HoSc2FeB4 (C2/m)

The starting structure is that of Sc3OsC4 (C2/m), with the Sc on one of its sites replaced by Ho, Os replaced by Fe, and C replaced by B.

VASP relaxed the atoms and the lattice in PBE, with PBE PAW potentials (B, Sc_sv, Fe_pv, Ho_3), a 520 eV cutoff, Gaussian smearing of 0.1 eV and 6×6×4 k-points along the computed cell's own vectors. The spins are collinear and spin–orbit coupling is left out, so no moment has an orbital part. An atom's moment is the part within a sphere round it, so the atoms' moments needn't add up to the cell's. In a test, such moments on V to Ni lay typically 0.2 to 0.4 μB from measured ordered moments. In a test, a search of spin orders like the one below ended with antiparallel spins for three in four known antiferromagnets, and with parallel ones for seven in eight ferromagnets.

Computing times, on virtual CPUs of a shared Intel Xeon server
Method | k-points | Work | Runs | Total CPU time
PBE (VASP) | 6×6×4 | 1 cell of 16 atoms, relaxed | 6 | 2.9 h
A total includes any relaxation, mostly from another method's geometry, and further runs for band edges, spin states, other properties or references, whose cells and meshes can differ.

A machine-learned potential finds that the relaxed structure, once disturbed, distorts and gains about 58 meV per atom or more. The 4f electrons of Ho are frozen in the core, as in Ho³⁺, so no computed moment includes theirs. By Hund's rules the free ion has 10 μB, from spin and orbit together, and a crystal's field can lower that. The PBE formation energy is against the pure elements, each relaxed by the same method, and has no fitted corrections. In a test on known compounds, such values lay typically 0.05 eV per atom from measured enthalpies, and over 0.18 in one case of ten. It doesn't show whether the crystal is stable against other compounds.

The crystal is monoclinic, C2/m (No. 12), with a = 12.930 Å, b = 4.813 Å, c = 7.406 Å, β = 106.8°. These and the sites are of the conventional cell, and the computed one has 16 atoms.

Element | Site | Position | Spin moment in PBE, without the 4f electrons of Ho (μB)
B | 8j | 0.1112, 0.3301, 0.3010 | −0.02
B | 8j | 0.3825, 0.1681, 0.1843 | −0.02
Sc | 2b | 0, 1/2, 0 | −0.08
Sc | 2d | 0, 1/2, 1/2 | −0.08
Sc | 4i | 0.1832, 0, 0.0901 | −0.01
Fe | 4i | 0.0014, 0, 0.7637 | 1.49
Ho | 4i | 0.1850, 0, 0.5955 | −0.01

Net spin moment of the 16-atom cell, without the 4f electrons of Ho: PBE gives 2.50 μB
Formation energy: PBE gives −0.233 eV/atom
Volume: PBE gives 13.79 Å³ per atom

In PBE the state given has parallel spins, and no gap or one of under 0.1 eV. Its spins started with sizes of 3 μB on Fe. The crystal was first relaxed from a start with parallel spins, and one other pattern of signs was then tried at that geometry. The first state is the one given. The other had antiparallel spins that cancel, and lay 31 meV per atom of Fe above it. An order that wasn't tried may lie lower. The relaxation kept the symmetry of the atoms and their starting spins. Any distortions of under 0.02 Å were then averaged out.